Relaxed structures: Nb2Sn3

Films of Nb2Sn3 with (001) faces were cut to different thicknesses. Each has the bulk's composition, and bare surfaces. The in-plane lattice was held at the bulk's, and all atoms relaxed.

Nb2Sn3 (Cmce), relaxed in PBEsol:
{"group": "Cmce", "cell": {"a": 5.823, "b": 20.295, "c": 7.08}, "sites": [["Nb", "8e", 0.25, 0.1678, 0.75], ["Nb", "8f", 0, 0.0778, 0.4399], ["Sn", "8e", 0.25, 0.0251, 0.75], ["Sn", "8f", 0, 0.1227, 0.0724], ["Sn", "8f", 0, 0.221, 0.4206]]}

The (001) surface of Nb2Sn3 (Cmce), 7.1 Å film, relaxed in r2SCAN:
20
Lattice="10.6603 0.0109 0 -1.6155 5.6313 0 0 0 19.2281" pbc="T T F"
Sn 7.802 2.238 6.322
Nb 7.388 5.167 6.606
Sn 4.677 4.389 6.812
Sn 0.103 1.56 7.495
Sn -0.701 4.363 7.495
Nb 2.767 2.533 8.031
Nb 2.073 4.95 8.031
Sn 5.475 1.571 8.773
Sn 6.805 5 9.163
Nb 8.346 2.394 9.327
Nb 0.699 3.248 9.901
Sn 2.239 0.642 10.065
Sn 3.57 4.071 10.455
Nb 6.971 0.692 11.197
Nb 6.278 3.109 11.197
Sn 9.746 1.279 11.733
Sn 8.942 4.082 11.733
Sn 4.367 1.253 12.416
Nb 1.656 0.475 12.622
Sn 1.242 3.404 12.906

The (001) surface of Nb2Sn3 (Cmce), 7.1 Å film, relaxed in PBEsol:
20
Lattice="10.5571 -0.0004 0 -1.6058 5.5974 0 0 0 19.2281" pbc="T T F"
Sn 7.659 2.197 6.382
Nb 7.308 5.126 6.618
Sn 4.633 4.358 6.844
Sn 0.086 1.547 7.528
Sn -0.713 4.332 7.528
Nb 2.74 2.506 8.033
Nb 2.046 4.925 8.033
Sn 5.416 1.554 8.787
Sn 6.74 4.963 9.171
Nb 8.246 2.366 9.34
Nb 0.705 3.231 9.888
Sn 2.211 0.634 10.057
Sn 3.535 4.043 10.441
Nb 6.905 0.672 11.195
Nb 6.211 3.091 11.195
Sn 9.664 1.265 11.7
Sn 8.865 4.05 11.7
Sn 4.318 1.239 12.384
Nb 1.644 0.472 12.61
Sn 1.292 3.4 12.846

The (001) surface of Nb2Sn3 (Cmce), 10.6 Å film, relaxed in r2SCAN:
30
Lattice="10.6603 0.0109 0 -1.6155 5.6313 0 0 0 22.768" pbc="T T F"
Sn 7.792 2.235 6.257
Nb 7.339 5.153 6.604
Sn 4.634 4.377 6.79
Sn 0.086 1.553 7.401
Sn -0.719 4.36 7.401
Nb 2.74 2.487 8.027
Nb 2.026 4.975 8.027
Sn 5.503 1.579 8.817
Nb 8.321 2.387 9.177
Sn 6.711 4.973 9.158
Nb 0.71 3.251 9.786
Sn 2.298 0.659 10.21
Sn 3.584 4.076 10.266
Nb 6.984 0.48 11.384
Sn 9.844 1.3 11.384
Nb 6.176 3.296 11.384
Sn 9.036 4.116 11.384
Sn 4.392 1.26 12.502
Sn 1.491 3.475 12.558
Nb 1.518 0.436 12.982
Sn 7.519 2.157 13.61
Nb 7.513 5.203 13.591
Sn 4.695 4.394 13.951
Nb 2.834 2.159 14.741
Nb 1.932 5.303 14.741
Sn 0.089 1.544 15.367
Sn -0.722 4.369 15.367
Sn 5.442 1.561 15.979
Nb 8.147 2.337 16.164
Sn 6.985 5.051 16.511

The (001) surface of Nb2Sn3 (Cmce), 10.6 Å film, relaxed in PBEsol:
30
Lattice="10.5571 -0.0004 0 -1.6058 5.5974 0 0 0 22.768" pbc="T T F"
Sn 7.674 2.202 6.319
Nb 7.259 5.111 6.628
Sn 4.587 4.345 6.821
Sn 0.077 1.54 7.455
Sn -0.724 4.333 7.455
Nb 2.722 2.464 8.05
Nb 2.008 4.951 8.05
Sn 5.447 1.563 8.85
Nb 8.23 2.361 9.211
Sn 6.649 4.937 9.174
Nb 0.71 3.233 9.796
Sn 2.279 0.654 10.217
Sn 3.551 4.048 10.288
Nb 6.925 0.472 11.384
Sn 9.757 1.284 11.384
Nb 6.123 3.271 11.384
Sn 8.954 4.083 11.384
Sn 4.354 1.249 12.48
Sn 1.476 3.452 12.551
Nb 1.513 0.434 12.972
Sn 7.452 2.138 13.594
Nb 7.427 5.16 13.557
Sn 4.644 4.361 13.918
Nb 2.811 2.153 14.718
Nb 1.919 5.262 14.718
Sn 0.079 1.534 15.313
Sn -0.725 4.338 15.313
Sn 5.39 1.546 15.947
Nb 8.062 2.313 16.14
Sn 6.872 5 16.449

The (001) surface of Nb2Sn3 (Cmce), 14.2 Å film, relaxed in r2SCAN:
40
Lattice="10.6603 0.0109 0 -1.6155 5.6313 0 0 0 26.3079" pbc="T T F"
Sn 7.841 2.25 6.216
Nb 7.365 5.16 6.608
Sn 4.664 4.385 6.779
Sn 0.123 1.563 7.413
Sn -0.683 4.371 7.413
Nb 2.765 2.494 8.005
Nb 2.051 4.983 8.005
Sn 5.526 1.585 8.815
Nb 8.324 2.388 9.129
Sn 6.701 4.97 9.165
Nb 0.738 3.259 9.843
Sn 2.366 0.679 10.158
Sn 3.614 4.084 10.237
Sn 9.794 1.285 11.303
Sn 8.986 4.102 11.303
Nb 6.966 0.487 11.411
Nb 6.165 3.279 11.411
Sn 4.341 1.246 12.581
Sn 1.557 3.494 12.589
Nb 1.492 0.428 12.779
Nb 7.553 5.214 13.529
Sn 7.488 2.148 13.719
Sn 4.703 4.397 13.727
Nb 2.88 2.363 14.897
Nb 2.079 5.155 14.897
Sn 0.059 1.54 15.005
Sn -0.749 4.357 15.005
Sn 5.43 1.558 16.071
Sn 6.678 4.963 16.15
Nb 8.307 2.383 16.465
Sn 2.344 0.672 17.143
Nb 0.72 3.254 17.179
Sn 3.519 4.057 17.493
Nb 6.994 0.659 18.303
Nb 6.28 3.149 18.303
Sn 9.728 1.271 18.895
Sn 8.922 4.079 18.895
Sn 4.381 1.257 19.528
Nb 1.68 0.482 19.7
Sn 1.203 3.393 20.092

The (001) surface of Nb2Sn3 (Cmce), 14.2 Å film, relaxed in PBEsol:
40
Lattice="10.5571 -0.0004 0 -1.6058 5.5974 0 0 0 26.3079" pbc="T T F"
Sn 7.717 2.214 6.29
Nb 7.281 5.118 6.647
Sn 4.616 4.353 6.831
Sn 0.11 1.549 7.472
Sn -0.691 4.343 7.472
Nb 2.746 2.466 8.042
Nb 2.03 4.962 8.042
Sn 5.47 1.569 8.871
Nb 8.237 2.363 9.177
Sn 6.639 4.934 9.198
Nb 0.743 3.242 9.846
Sn 2.34 0.671 10.183
Sn 3.583 4.057 10.274
Sn 9.72 1.274 11.318
Sn 8.917 4.072 11.318
Nb 6.911 0.484 11.431
Nb 6.117 3.254 11.431
Sn 4.306 1.235 12.571
Sn 1.535 3.469 12.581
Nb 1.491 0.428 12.801
Nb 7.461 5.169 13.507
Sn 7.416 2.128 13.727
Sn 4.645 4.362 13.737
Nb 2.835 2.343 14.877
Nb 2.04 5.113 14.877
Sn 0.034 1.525 14.99
Sn -0.769 4.323 14.99
Sn 5.369 1.54 16.034
Sn 6.612 4.926 16.125
Nb 8.208 2.355 16.462
Sn 2.312 0.663 17.11
Nb 0.715 3.234 17.131
Sn 3.482 4.028 17.437
Nb 6.922 0.635 18.266
Nb 6.206 3.131 18.266
Sn 9.643 1.254 18.836
Sn 8.841 4.048 18.836
Sn 4.335 1.244 19.477
Nb 1.67 0.479 19.661
Sn 1.234 3.383 20.018
